Relaxed structures: Pt2Si3

The amount of Bi in Pt2Si3 was varied, by putting it in place of one Si atom (6-fold site) in cells of 70, 40 and 10 atoms. In each cell the atoms and the lattice relaxed.

Pt2Si3 (P63/mmc), relaxed in LDA (GPAW):
{"group": "P6_3/mmc", "cell": {"a": 3.886, "c": 11.917}, "sites": [["Pt", "4f", "1/3", "2/3", 0.1376], ["Si", "2b", 0, 0, 0.25], ["Si", "4f", "1/3", "2/3", 0.5655]]}

Pt2Si3 (P63/mmc), relaxed in HSE12s (our DFT code):
{"group": "P6_3/mmc", "cell": {"a": 3.89, "c": 11.964}, "sites": [["Pt", "4f", "1/3", "2/3", 0.1372], ["Si", "2b", 0, 0, 0.25], ["Si", "4f", "1/3", "2/3", 0.5644]]}

Bi substituting for Si (6-fold site) in Pt2Si3 (P63/mmc), 2.38% Bi, relaxed in r2SCAN (our DFT code):
{"group": "P-6", "cell": {"a": 10.391, "c": 12.053}, "sites": [["Bi", "1a", 0, 0, 0], ["Pt", "2h", "1/3", "2/3", 0.113], ["Pt", "2i", "2/3", "1/3", 0.3867], ["Pt", "6l", 0.0508, 0.2538, 0.1172], ["Pt", "6l", 0.0946, 0.479, 0.3874], ["Pt", "6l", 0.2364, 0.189, 0.3875], ["Pt", "6l", 0.4739, 0.3769, 0.1128], ["Si", "1b", 0, 0, 0.5], ["Si", "2h", "1/3", "2/3", 0.3155], ["Si", "2i", "2/3", "1/3", 0.1853], ["Si", "3j", 0.1446, 0.7147, 0], ["Si", "3j", 0.4313, 0.1396, 0], ["Si", "3k", 0.1443, 0.7172, 0.5], ["Si", "3k", 0.4292, 0.1431, 0.5], ["Si", "6l", 0.0482, 0.241, 0.3169], ["Si", "6l", 0.0951, 0.4852, 0.1878], ["Si", "6l", 0.2382, 0.1903, 0.1878], ["Si", "6l", 0.4748, 0.3779, 0.3149]]}

Bi substituting for Si (6-fold site) in Pt2Si3 (P63/mmc), 2.38% Bi, relaxed in PBEsol (our DFT code):
{"group": "P-6", "cell": {"a": 10.374, "c": 12.014}, "sites": [["Bi", "1a", 0, 0, 0], ["Pt", "2h", "1/3", "2/3", 0.1126], ["Pt", "2i", "2/3", "1/3", 0.3872], ["Pt", "6l", 0.0511, 0.2545, 0.1167], ["Pt", "6l", 0.0944, 0.4794, 0.3879], ["Pt", "6l", 0.2362, 0.1887, 0.3878], ["Pt", "6l", 0.4737, 0.3765, 0.1124], ["Si", "1b", 0, 0, 0.5], ["Si", "2h", "1/3", "2/3", 0.3164], ["Si", "2i", "2/3", "1/3", 0.1845], ["Si", "3j", 0.1442, 0.7145, 0], ["Si", "3j", 0.4314, 0.1394, 0], ["Si", "3k", 0.1443, 0.7175, 0.5], ["Si", "3k", 0.4291, 0.1431, 0.5], ["Si", "6l", 0.0484, 0.2415, 0.3176], ["Si", "6l", 0.095, 0.4858, 0.1871], ["Si", "6l", 0.2376, 0.1897, 0.1866], ["Si", "6l", 0.4745, 0.3774, 0.3158]]}

Bi substituting for Si (6-fold site) in Pt2Si3 (P63/mmc), 2.38% Bi, relaxed in HSE12s (our DFT code):
{"group": "P-6", "cell": {"a": 10.341, "c": 12.0}, "sites": [["Bi", "1a", 0, 0, 0], ["Pt", "2h", "1/3", "2/3", 0.1128], ["Pt", "2i", "2/3", "1/3", 0.387], ["Pt", "6l", 0.0505, 0.2528, 0.1167], ["Pt", "6l", 0.0947, 0.4787, 0.3876], ["Pt", "6l", 0.2364, 0.1891, 0.3878], ["Pt", "6l", 0.474, 0.3771, 0.1126], ["Si", "1b", 0, 0, 0.5], ["Si", "2h", "1/3", "2/3", 0.3154], ["Si", "2i", "2/3", "1/3", 0.1854], ["Si", "3j", 0.1445, 0.7144, 0], ["Si", "3j", 0.4315, 0.14, 0], ["Si", "3k", 0.1443, 0.7169, 0.5], ["Si", "3k", 0.4292, 0.1431, 0.5], ["Si", "6l", 0.0481, 0.2407, 0.3168], ["Si", "6l", 0.0952, 0.4847, 0.1877], ["Si", "6l", 0.2384, 0.1906, 0.188], ["Si", "6l", 0.475, 0.3781, 0.3149]]}

Bi substituting for Si (6-fold site) in Pt2Si3 (P63/mmc), 2.38% Bi, relaxed in HSE06 (our DFT code):
{"group": "P-6", "cell": {"a": 10.361, "c": 12.018}, "sites": [["Bi", "1a", 0, 0, 0], ["Pt", "2h", "1/3", "2/3", 0.1127], ["Pt", "2i", "2/3", "1/3", 0.387], ["Pt", "6l", 0.0505, 0.253, 0.1168], ["Pt", "6l", 0.0946, 0.4788, 0.3876], ["Pt", "6l", 0.2364, 0.1891, 0.3878], ["Pt", "6l", 0.4739, 0.377, 0.1126], ["Si", "1b", 0, 0, 0.5], ["Si", "2h", "1/3", "2/3", 0.3156], ["Si", "2i", "2/3", "1/3", 0.1852], ["Si", "3j", 0.1445, 0.7145, 0], ["Si", "3j", 0.4314, 0.1399, 0], ["Si", "3k", 0.1443, 0.7169, 0.5], ["Si", "3k", 0.4292, 0.1431, 0.5], ["Si", "6l", 0.0481, 0.2408, 0.3169], ["Si", "6l", 0.0951, 0.4849, 0.1876], ["Si", "6l", 0.2383, 0.1905, 0.1878], ["Si", "6l", 0.4749, 0.378, 0.3151]]}

Bi substituting for Si (6-fold site) in Pt2Si3 (P63/mmc), 4.17% Bi, relaxed in r2SCAN (our DFT code):
{"group": "P-6m2", "cell": {"a": 7.885, "c": 12.093}, "sites": [["Bi", "1a", 0, 0, 0], ["Pt", "2h", "1/3", "2/3", 0.3891], ["Pt", "2i", "2/3", "1/3", 0.1124], ["Pt", "6n", 0.175, 0.35, 0.1171], ["Pt", "6n", 0.3339, 0.1669, 0.3873], ["Si", "1b", 0, 0, 0.5], ["Si", "2h", "1/3", "2/3", 0.1939], ["Si", "2i", "2/3", "1/3", 0.3148], ["Si", "3j", 0.0056, 0.5028, 0], ["Si", "3k", 0.5005, 0.0009, 0.5], ["Si", "6n", 0.1664, 0.3329, 0.3173], ["Si", "6n", 0.3371, 0.1685, 0.1876]]}

Bi substituting for Si (6-fold site) in Pt2Si3 (P63/mmc), 4.17% Bi, relaxed in PBEsol (our DFT code):
{"group": "P-6m2", "cell": {"a": 7.873, "c": 12.049}, "sites": [["Bi", "1a", 0, 0, 0], ["Pt", "2h", "1/3", "2/3", 0.3897], ["Pt", "2i", "2/3", "1/3", 0.1119], ["Pt", "6n", 0.1753, 0.3506, 0.1165], ["Pt", "6n", 0.3341, 0.167, 0.3878], ["Si", "1b", 0, 0, 0.5], ["Si", "2h", "1/3", "2/3", 0.1936], ["Si", "2i", "2/3", "1/3", 0.3154], ["Si", "3j", 0.005, 0.5025, 0], ["Si", "3k", 0.5006, 0.0011, 0.5], ["Si", "6n", 0.1664, 0.3329, 0.318], ["Si", "6n", 0.3367, 0.1684, 0.1864]]}

Bi substituting for Si (6-fold site) in Pt2Si3 (P63/mmc), 4.17% Bi, relaxed in HSE12s (our DFT code):
{"group": "P-6m2", "cell": {"a": 7.846, "c": 12.032}, "sites": [["Bi", "1a", 0, 0, 0], ["Pt", "2h", "1/3", "2/3", 0.3889], ["Pt", "2i", "2/3", "1/3", 0.1123], ["Pt", "6n", 0.1743, 0.3487, 0.1166], ["Pt", "6n", 0.3336, 0.1668, 0.3876], ["Si", "1b", 0, 0, 0.5], ["Si", "2h", "1/3", "2/3", 0.1931], ["Si", "2i", "2/3", "1/3", 0.3151], ["Si", "3j", 0.0051, 0.5025, 0], ["Si", "3k", 0.5004, 0.0007, 0.5], ["Si", "6n", 0.1664, 0.3327, 0.3172], ["Si", "6n", 0.3373, 0.1687, 0.1879]]}

Bi substituting for Si (6-fold site) in Pt2Si3 (P63/mmc), 4.17% Bi, relaxed in HSE06 (our DFT code):
{"group": "P-6m2", "cell": {"a": 7.862, "c": 12.051}, "sites": [["Bi", "1a", 0, 0, 0], ["Pt", "2h", "1/3", "2/3", 0.389], ["Pt", "2i", "2/3", "1/3", 0.1123], ["Pt", "6n", 0.1745, 0.3489, 0.1167], ["Pt", "6n", 0.3337, 0.1668, 0.3876], ["Si", "1b", 0, 0, 0.5], ["Si", "2h", "1/3", "2/3", 0.1932], ["Si", "2i", "2/3", "1/3", 0.3152], ["Si", "3j", 0.0052, 0.5026, 0], ["Si", "3k", 0.5004, 0.0009, 0.5], ["Si", "6n", 0.1664, 0.3327, 0.3174], ["Si", "6n", 0.3372, 0.1686, 0.1876]]}

Bi substituting for Si (6-fold site) in Pt2Si3 (P63/mmc), 16.7% Bi, relaxed in r2SCAN (our DFT code):
10
Lattice="3.9586 0 0 -1.9793 3.4283 0 0 0 12.985" pbc="T T T"
Si 1.979 1.143 0.541
Pt 0 2.286 1.326
Bi 0 0 3.246
Pt 0 2.286 5.167
Si 1.979 1.143 5.952
Si 0 2.286 7.558
Pt 1.979 1.143 8.372
Si 0 0 9.739
Pt 1.979 1.143 11.106
Si 0 2.286 11.919

Bi substituting for Si (6-fold site) in Pt2Si3 (P63/mmc), 16.7% Bi, relaxed in PBEsol (our DFT code):
10
Lattice="3.9586 0 0 -1.9793 3.4282 0 0 0 12.8304" pbc="T T T"
Si 1.979 1.143 0.573
Pt 0 2.285 1.35
Bi 0 0 3.208
Pt 0 2.285 5.065
Si 1.979 1.143 5.842
Si 0 2.285 7.465
Pt 1.979 1.143 8.265
Si 0 0 9.623
Pt 1.979 1.143 10.98
Si 0 2.285 11.781

Bi substituting for Si (6-fold site) in Pt2Si3 (P63/mmc), 16.7% Bi, relaxed in LDA (GPAW):
10
Lattice="3.9541 0 0 -1.977 3.4243 0 0 0 12.5991" pbc="T T T"
Si 1.977 1.141 0.597
Pt 0 2.283 1.388
Bi 0 0 3.15
Pt 0 2.283 4.911
Si 1.977 1.141 5.702
Si 0 2.283 7.31
Pt 1.977 1.141 8.103
Si 0 0 9.449
Pt 1.977 1.141 10.796
Si 0 2.283 11.588

Bi substituting for Si (6-fold site) in Pt2Si3 (P63/mmc), 16.7% Bi, relaxed in HSE12s (our DFT code):
10
Lattice="3.9625 0 0 -1.9812 3.4316 0 0 0 12.6717" pbc="T T T"
Si 1.981 1.144 0.574
Pt 0 2.288 1.393
Bi 0 0 3.168
Pt 0 2.288 4.943
Si 1.981 1.144 5.762
Si 0 2.288 7.342
Pt 1.981 1.144 8.148
Si 0 0 9.504
Pt 1.981 1.144 10.86
Si 0 2.288 11.665

Bi substituting for Si (6-fold site) in Pt2Si3 (P63/mmc), 16.7% Bi, relaxed in HSE06 (our DFT code):
10
Lattice="3.9697 0 0 -1.9848 3.4378 0 0 0 12.6893" pbc="T T T"
Si 1.985 1.146 0.578
Pt 0 2.292 1.393
Bi 0 0 3.172
Pt 0 2.292 4.951
Si 1.985 1.146 5.766
Si 0 2.292 7.355
Pt 1.985 1.146 8.159
Si 0 0 9.517
Pt 1.985 1.146 10.875
Si 0 2.292 11.679
